Relaxed structures: HfNbS4

The amount of N in HfNbS4 was varied, by putting it in place of one S atom (next to 3 Hf) in cells of 24 and 6 atoms. In each cell the atoms and the lattice relaxed.

N substituting for S (next to 3 Hf) in HfNbS4 (P-3m1), 6.25% N, relaxed in r2SCAN+D3(BJ) (VASP):
{"group": "P3m1", "cell": {"a": 6.943, "c": 11.554}, "sites": [["Hf", "1c", "2/3", "1/3", 0.0001], ["Hf", "3d", 0.157, 0.314, 0.0072], ["N", "1a", 0, 0, 0.0729], ["Nb", "1c", "2/3", "1/3", 0.5011], ["Nb", "3d", 0.1669, 0.3338, 0.5021], ["S", "1a", 0, 0, 0.6299], ["S", "1b", "1/3", "2/3", 0.3741], ["S", "1b", "1/3", "2/3", 0.877], ["S", "3d", 0.0002, 0.5001, 0.6296], ["S", "3d", 0.3326, 0.1663, 0.3736], ["S", "3d", 0.3393, 0.1696, 0.8696], ["S", "3d", 0.5009, 0.0018, 0.1328]]}

N substituting for S (next to 3 Hf) in HfNbS4 (P-3m1), 6.25% N, relaxed in PBE+D3(BJ) (VASP):
{"group": "P3m1", "cell": {"a": 6.879, "c": 11.344}, "sites": [["Hf", "1c", "2/3", "1/3", 0.9996], ["Hf", "3d", 0.1578, 0.3156, 0.0074], ["N", "1a", 0, 0, 0.0768], ["Nb", "1c", "2/3", "1/3", 0.5011], ["Nb", "3d", 0.1669, 0.3338, 0.5022], ["S", "1a", 0, 0, 0.6341], ["S", "1b", "1/3", "2/3", 0.37], ["S", "1b", "1/3", "2/3", 0.8721], ["S", "3d", 0.0004, 0.5002, 0.6339], ["S", "3d", 0.3326, 0.1663, 0.3695], ["S", "3d", 0.3385, 0.1693, 0.865], ["S", "3d", 0.501, 0.002, 0.1374]]}

N substituting for S (next to 3 Hf) in HfNbS4 (P-3m1), 25% N, relaxed in r2SCAN+D3(BJ) (VASP):
6
Lattice="1.6734 -2.8985 0 1.6734 2.8985 0 0 0 10.9552" pbc="T T T"
Hf 0 0 0.474
N 1.673 -0.966 1.205
S 1.673 0.966 3.837
Nb 0 0 5.376
S 1.673 -0.966 6.904
S 1.673 0.966 9.593

N substituting for S (next to 3 Hf) in HfNbS4 (P-3m1), 25% N, relaxed in PBE+D3(BJ) (VASP):
6
Lattice="1.6649 -2.8837 0 1.6649 2.8837 0 0 0 10.7277" pbc="T T T"
Hf 0 0 0.444
N 1.665 -0.961 1.206
S 1.665 0.961 3.726
Nb 0 0 5.28
S 1.665 -0.961 6.824
S 1.665 0.961 9.339
